Crystal record: Ta3MoN4 (P2/m)

The starting structure is that of TaN (P6_3/mmc), with 1/4 of the Ta replaced by Mo in one ordered arrangement.

How was it computed?
We optimised the atoms and lattice with plane-wave PBEsol, keeping the symmetry. We then ran the hybrid HSE06 on the result. For comparison we relaxed it with the machine-learned potential MACE-MPA-0.

Computing times, on virtual CPUs of a shared AMD EPYC server
Method | k-points | One run
PBEsol | 8×14×7 | 60 s on 1 CPU
r2SCAN | 8×14×7 | 58 s on 1 CPU
HSE06 | 8×13×7 | 1.7 min on 8 CPUs
HISS | 8×13×7 | 58 s on 8 CPUs
MACE-MPA-0 | n/a | under 1 s on 1 CPU
One run is the wall time to compute the 8-atom cell from scratch, at fixed geometry with those k-points, plus any analysis of its bands, orbitals and charges, which differs between methods.

HSE06 tends to make a metal's bands too wide and its moments too large, so a GGA is often nearer to measurement. The density of states is a broadened average over interpolated bands, and can be 20% or more from the value at the Fermi level itself.

Where are the atoms?
{"space_group": "P2/m (No. 10)", "abc_angstrom": [4.961, 2.889, 5.8], "angles": [90, 90.15, 90], "sites": [["N", "2m", 0.6647, 0, 0.2493], ["N", "2n", 0.1649, 0.5, 0.2495], ["Mo", "1a", 0, 0, 0], ["Ta", "1c", 0, 0, 0.5], ["Ta", "1e", 0.5, 0.5, 0], ["Ta", "1h", 0.5, 0.5, 0.5]]}

What does the calculation predict?
Property | PBEsol | HSE06 | MACE-MPA-0
Formation energy (eV/atom) | −1.003 | n/a | −0.839
Volume per atom (Å³) | 10.39 | n/a | 10.73
Bulk modulus (GPa) | 359 | n/a | 398
Density of states at E_F (states/eV per atom) | 0.36 | 0.29 | n/a
Shear modulus (GPa) | 214 | n/a | 162
Debye temperature from elasticity (K) | 595 | n/a | 525

It has no band gap in PBEsol, and the states at the Fermi level are mainly Ta d and Mo d. It has none in HSE06 or HISS either.

What is known of its stability?
At 0 K, PBEsol finds no imaginary vibration at the zone centre, though MACE-MPA-0 finds it unstable, with imaginary vibration in a supercell of 32 atoms (down to 51i cm⁻¹).